Relaxed structures: Ba3LaFe2O9

One point defect at a time was put into Ba3LaFe2O9: O vacancy (5-fold site); La-on-Ba antisite (12-fold site); La interstitial. The perfect cell has 30 atoms. Its lattice was held, and the atoms relaxed.

Ba3LaFe2O9 (P-3m1), spin-polarized, relaxed in PBEsol:
{"group": "P-3m1", "cell": {"a": 5.674, "c": 7.223}, "sites": [["Ba", "1a", 0, 0, 0], ["Ba", "2d", "1/3", "2/3", 0.7007], ["Fe", "2d", "1/3", "2/3", 0.1557], ["La", "1b", 0, 0, 0.5], ["O", "3e", 0, 0.5, 0], ["O", "6i", 0.1831, 0.3662, 0.3007]]}

A neutral O vacancy (5-fold site) in Ba3LaFe2O9 (P-3m1), 30-atom cell, spin-polarized, relaxed in PBEsol:
29
Lattice="5.6744 0 0 -2.8372 4.9142 0 0 0 14.445" pbc="T T T"
O -1.405 2.443 0.021
O 0.019 4.909 0.021
O 1.466 2.43 0.055
Fe 2.87 1.619 1.128
Ba 0.052 3.246 2.109
O 4.192 0.856 2.2
O 1.623 0.855 2.267
O 2.908 3.081 2.267
La 5.649 0.015 3.559
Ba 2.83 1.642 5.01
O -0.099 1.859 4.98
O 1.178 4.071 4.98
Fe 0.049 3.248 6.195
O -1.467 2.562 7.09
O -0.115 4.904 7.09
Ba 5.597 0.045 7.285
O 1.444 2.443 7.251
Fe 2.796 1.662 8.337
O 4.145 0.883 9.315
O 1.554 0.89 9.394
O 2.843 3.123 9.394
Ba -0.027 3.291 9.463
La 5.667 0.004 10.853
Ba 2.841 1.636 12.315
O 0.01 1.795 12.277
O -1.269 4.009 12.27
O 1.288 4.008 12.277
Fe 0.003 3.274 13.337
Ba -2.806 4.896 14.441

A neutral O vacancy (5-fold site) in Ba3LaFe2O9 (P-3m1), 30-atom cell, spin-polarized, relaxed in r2SCAN (doubtful):
29
Lattice="5.7741 0 0 -2.8871 5.0006 0 0 0 14.5961" pbc="T T T"
Ba -2.809 4.956 0.004
O 1.752 2.322 0.274
Fe 3.008 1.597 1.28
O 4.42 0.782 2.164
Ba 0.126 3.261 2.17
O 1.778 0.741 2.472
O 3.134 3.09 2.472
La -2.844 4.976 3.66
Ba 2.904 1.657 5
O -0.09 1.907 4.992
O 1.191 4.125 4.992
Fe 0.045 3.308 6.194
O -1.459 2.68 7.039
O -0.163 4.924 7.039
Ba 5.632 0.082 7.342
O 1.445 2.499 7.294
Fe 2.694 1.778 8.49
O 1.395 0.903 9.436
O 4.043 0.999 9.371
O 2.802 3.341 9.436
Ba -0.173 3.434 9.543
La 5.633 0.081 10.987
O -1.392 4.137 12.221
O 0.041 1.829 12.449
O 1.324 4.051 12.449
Ba 2.844 1.692 12.5
Fe -0.088 3.385 13.412
O -1.296 2.527 14.576
O 0.051 4.86 14.576

A neutral La-on-Ba antisite (12-fold site) in Ba3LaFe2O9 (P-3m1), 30-atom cell, spin-polarized, relaxed in PBEsol:
30
Lattice="5.6744 0 0 -2.8372 4.9142 0 0 0 14.445" pbc="T T T"
La 5.573 0.156 0.012
O 4.308 2.345 0.011
O 0.169 4.851 0.106
Fe 2.809 1.652 1.079
O 2.746 3.263 1.94
O 1.47 0.902 2.078
O 4.094 0.981 2.211
Ba -0.033 3.3 2.249
La 5.652 0.002 3.626
O -1.284 3.989 5.014
O 1.274 3.991 5.036
Ba 2.829 1.623 5.116
O 0.001 1.776 5.062
Fe -0.009 3.264 6.108
O 1.411 2.457 7.25
O 4.244 2.457 7.234
O -0.014 4.911 7.218
Ba 2.833 4.901 7.234
Fe 2.835 1.63 8.36
O 1.564 0.882 9.432
O 4.119 0.877 9.406
Ba 0 3.266 9.351
O 2.845 3.096 9.453
La 5.667 0.011 10.842
Ba 2.816 1.669 12.219
O -0.077 1.85 12.256
O 1.305 4.083 12.391
O -1.378 4.158 12.527
Fe -0.015 3.298 13.388
O 1.37 2.268 14.362

A neutral La interstitial in Ba3LaFe2O9 (P-3m1), 30-atom cell, spin-polarized, relaxed in PBEsol:
31
Lattice="5.6744 0 0 -2.8372 4.9142 0 0 0 14.445" pbc="T T T"
Fe 2.545 1.71 0.774
Ba -0.534 3.362 1.863
O 0.754 0.846 1.975
O 2.394 3.222 1.998
O 3.627 1.026 2.071
La 1.807 1.624 3.63
La 2.045 4.844 3.56
O -0.286 4.485 4.28
O 0.217 1.632 5.248
O 2.124 3.635 5.402
Ba 3.543 1.627 5.855
Fe 0.521 3.207 6.446
O 0.301 4.826 7.47
Ba -2.457 4.881 7.497
O 1.709 2.313 7.597
O -1.08 2.576 7.632
Fe 3.03 1.603 8.662
O 4.328 0.865 9.534
O 1.772 0.794 9.66
O 2.989 3.049 9.684
Ba 0.155 3.258 9.739
La -2.788 4.907 10.938
Ba 2.809 1.646 12.094
O -0.071 1.849 12.187
O -1.327 4.026 12.24
O 1.189 4.054 12.203
Fe -0.11 3.293 13.235
O 4.098 2.496 14.237
Ba 5.403 0.042 14.297
O 2.621 0.073 14.329
O 1.229 2.495 14.288
